Relaxed structures: MgGeSi2O6

In MgGeSi2O6, every Si atom was replaced by Ti, Sn or Hf. Each began in the structure of MgGeSi2O6, and the atoms and the lattice relaxed within its symmetry.

MgGeTi2O6 (R3), relaxed in rev-vdW-DF2 (VASP):
{"group": "R3", "cell": {"a": 5.175, "c": 14.307}, "sites": [["Ge", "3a", 0, 0, 0.6374], ["Mg", "3a", 0, 0, 0.3553], ["O", "9b", 0.0125, 0.3597, 0.4236], ["O", "9b", 0.0706, 0.7208, 0.9132], ["Ti", "3a", 0, 0, 0.1454], ["Ti", "3a", 0, 0, 0.8514]]}
